Crystal record: K2Li8NbVO10 (P1)

K2Li8NbVO10 was derived from KLi4NbO5 (P-1) by replacing 50% of the Nb by Ta in an ordered pattern, then replacing Ta by V.

Structure relaxed by PBEsol in the program VASP. Also run on that structure: the hybrid HSE06 (VASP) and LDA+U (GPAW; U = 3.25 eV on V 3d).

Computing times, on virtual CPUs of a shared server
Method | k-points | One run
PBEsol (VASP) | 4×4×3 | not given
LDA+U (GPAW) | 4×4×3 | 3.9 min on 4 CPUs
r2SCAN (VASP) | 4×4×3 | not given
HSE06 (VASP) | 2×2×2 | not given
One run is the wall time to compute the 22-atom cell from scratch, at fixed geometry with those k-points, plus any analysis of its bands, orbitals and charges, which differs between methods.

The crystal is triclinic (P1). Its primitive cell in extended XYZ format, in Å:
22
Lattice="2.7432 -4.9213 -0.0402 5.8567 0.0448 -0.0713 0.1721 -1.5898 8.0416" pbc="T T T"
Li 6.782 -1.816 0.875
Li 1.974 -4.653 7.011
Li 5.377 -4.304 7.266
Li 6.465 -5.28 4.907
Li 3.999 -1.906 7.183
Li 3.343 -2.192 0.632
Li 2.364 -1.139 3.047
Li 4.784 -4.604 0.684
O 3.704 -5.399 7.558
O 6.412 -3.579 5.777
O 4.955 -1.219 0.419
O 2.249 -2.74 7.521
O 2.369 -2.771 2.153
O 6.763 -5.072 2.998
O 5.189 -1.3 5.76
O 6.476 -3.718 0.299
O 2.005 -1.353 5.087
O 3.696 -5.177 2.172
K 3.158 -3.926 4.65
K 5.634 -2.516 3.334
V 0.989 -1.925 6.352
Nb 7.805 -4.542 1.547

Property | Method and value
Band gap (eV) | PBEsol gives 2.19, HSE06 gives 3.80, LDA+U gives 2.52
Formation energy (eV/atom) | PBEsol gives −2.238
Volume per atom (Å³) | PBEsol gives 10.59

In PBEsol the gap is nearly direct; the valence edge is mainly O p; the conduction edge is mainly V d.

At 0 K, the machine-learned potential PET-OMat-S finds no imaginary vibration at the zone centre.